Monoclinic SnHg2Zn3Te6 from first principles

The starting structure is that of HgTe (Fm-3m), with 1/2 of the Hg replaced by Zn and 1/6 of the Hg replaced by Sn in one ordered arrangement.

The geometry is from PBEsol (VASP, 450 eV cutoff) under symmetry constraints. Single-point runs followed with the hybrid HSE06 (VASP), r2SCAN (GPAW) and TM (VASP).

Computing times, on virtual CPUs of a shared Intel Xeon server
Method | k-points | One run
PBEsol (VASP) | 5×5×5 | not given
r2SCAN (GPAW) | 5×5×5 | 8.2 min on 8 CPUs
TM (VASP) | 5×5×5 | not given
HSE06 (VASP) | 6×6×6 | not given
One run is the wall time to compute the 12-atom cell from scratch, at fixed geometry with those k-points, plus any analysis of its bands, orbitals and charges, which differs between methods. HSE06 (VASP) takes its exact exchange from every second k-point along each axis.

A machine-learned potential finds that this structure, once disturbed, distorts and gains at least 89 meV per atom. HSE06 tends to make a metal's bands too wide and its moments too large, so a GGA is often nearer to measurement. TM is Tao and Mo's meta-GGA, which comes from an expansion of the density matrix. The density of states is a broadened average over interpolated bands, and can be 20% or more from the value at the Fermi level itself.

The crystal is monoclinic (C2). Its primitive cell in extended XYZ format, in Å:
12
Lattice="3.6114 -6.2391 -0.0068 3.6114 6.2391 -0.0068 -2.4205 0 6.7927" pbc="T T T"
Zn 2.401 0.023 3.39
Zn 3.611 2.21 -0.007
Zn 2.401 -4.209 3.39
Sn 2.401 4.18 3.39
Te 4.727 0.153 1.781
Te 0.075 0.153 4.998
Te 1.28 -2.166 1.778
Te 3.523 -2.166 5.001
Te 1.318 1.999 1.668
Te 3.485 1.999 5.112
Hg 3.611 6.123 -0.007
Hg 3.611 -2.061 -0.007

Formation energy (eV/atom): PBEsol gives −0.151
Volume per atom (Å³): PBEsol gives 25.49
Density of states within 0.4 eV of E_F (states/eV per atom): PBEsol gives 0.34, HSE06 gives 0.18, r2SCAN gives 0.24, TM gives 0.29

It has no band gap in PBEsol. It has none in HSE06 either. The machine-learned potential SevenNet-0 has no result, as it relaxes the crystal to another structure.